Relaxed structures: La3SnO

In La3SnO, every O atom was replaced by C or N. Each began in the structure of La3SnO, and the atoms and the lattice relaxed within its symmetry.

La3SnO (Imm2), relaxed in SG4 (VASP):
{"group": "Imm2", "cell": {"a": 4.307, "b": 5.154, "c": 12.108}, "sites": [["La", "2a", 0, 0, 0.0016], ["La", "2a", 0, 0, 0.5731], ["La", "2b", 0, 0.5, 0.7939], ["O", "2b", 0, 0.5, 0.9885], ["Sn", "2b", 0, 0.5, 0.2935]]}

La3SnO (Imm2), relaxed in BLYP (VASP):
{"group": "Imm2", "cell": {"a": 4.359, "b": 5.392, "c": 12.746}, "sites": [["La", "2a", 0, 0, 0.5759], ["La", "2a", 0, 0, 0.998], ["La", "2b", 0, 0.5, 0.7967], ["O", "2b", 0, 0.5, 0.987], ["Sn", "2b", 0, 0.5, 0.2929]]}

La3SnO (Imm2), relaxed in r2SCAN (VASP):
{"group": "Imm2", "cell": {"a": 4.326, "b": 5.254, "c": 12.453}, "sites": [["La", "2a", 0, 0, 0.5749], ["La", "2a", 0, 0, 0.9984], ["La", "2b", 0, 0.5, 0.7956], ["O", "2b", 0, 0.5, 0.9878], ["Sn", "2b", 0, 0.5, 0.2937]]}

La3SnC (I4mm), relaxed in PBEsol (our DFT code):
{"group": "I4mm", "cell": {"a": 4.879, "c": 11.571}, "sites": [["C", "2a", 0, 0, 0.9839], ["La", "2a", 0, 0, 0.7917], ["La", "4b", 0, 0.5, 0.0412], ["Sn", "2a", 0, 0, 0.2926]]}

La3SnC (I4mm), relaxed in SG4 (VASP):
{"group": "I4mm", "cell": {"a": 4.88, "c": 11.526}, "sites": [["C", "2a", 0, 0, 0.5156], ["La", "2a", 0, 0, 0.7084], ["La", "4b", 0, 0.5, 0.4591], ["Sn", "2a", 0, 0, 0.2072]]}

La3SnN (Imm2), relaxed in SG4 (VASP):
{"group": "Imm2", "cell": {"a": 4.531, "b": 5.027, "c": 11.976}, "sites": [["La", "2a", 0, 0, 0.0188], ["La", "2a", 0, 0, 0.5584], ["La", "2b", 0, 0.5, 0.7973], ["N", "2b", 0, 0.5, 0.9846], ["Sn", "2b", 0, 0.5, 0.2913]]}

La3SnN (Imm2), relaxed in BLYP (VASP) (doubtful: it relaxed to a cell whose proportions differ from the given one's by over 8%):
{"group": "Imm2", "cell": {"a": 4.428, "b": 5.377, "c": 12.885}, "sites": [["La", "2a", 0, 0, 0.0013], ["La", "2a", 0, 0, 0.5719], ["La", "2b", 0, 0.5, 0.8038], ["N", "2b", 0, 0.5, 0.9835], ["Sn", "2b", 0, 0.5, 0.2901]]}

La3SnN (Imm2), relaxed in r2SCAN (VASP):
{"group": "Imm2", "cell": {"a": 4.531, "b": 5.15, "c": 12.349}, "sites": [["La", "2a", 0, 0, 0.0134], ["La", "2a", 0, 0, 0.5626], ["La", "2b", 0, 0.5, 0.7998], ["N", "2b", 0, 0.5, 0.9838], ["Sn", "2b", 0, 0.5, 0.2909]]}

La3SnC (Imm2), held on the lattice of La3SnO, relaxed in PBEsol (our DFT code):
{"group": "Imm2", "cell": {"a": 4.312, "b": 5.151, "c": 12.117}, "sites": [["C", "2b", 0, 0.5, 0.981], ["La", "2a", 0, 0, 0.0095], ["La", "2a", 0, 0, 0.5748], ["La", "2b", 0, 0.5, 0.7941], ["Sn", "2b", 0, 0.5, 0.2911]]}

La3SnC (Imm2), held on the lattice of La3SnO, relaxed in SG4 (VASP):
{"group": "Imm2", "cell": {"a": 4.306, "b": 5.154, "c": 12.108}, "sites": [["C", "2b", 0, 0.5, 0.9812], ["La", "2a", 0, 0, 0.0094], ["La", "2a", 0, 0, 0.5744], ["La", "2b", 0, 0.5, 0.7943], ["Sn", "2b", 0, 0.5, 0.2911]]}

La3SnC (Imm2), held on the lattice of La3SnO, relaxed in r2SCAN (VASP):
{"group": "Imm2", "cell": {"a": 4.326, "b": 5.254, "c": 12.455}, "sites": [["C", "2b", 0, 0.5, 0.9819], ["La", "2a", 0, 0, 0.0019], ["La", "2a", 0, 0, 0.5785], ["La", "2b", 0, 0.5, 0.7981], ["Sn", "2b", 0, 0.5, 0.2901]]}
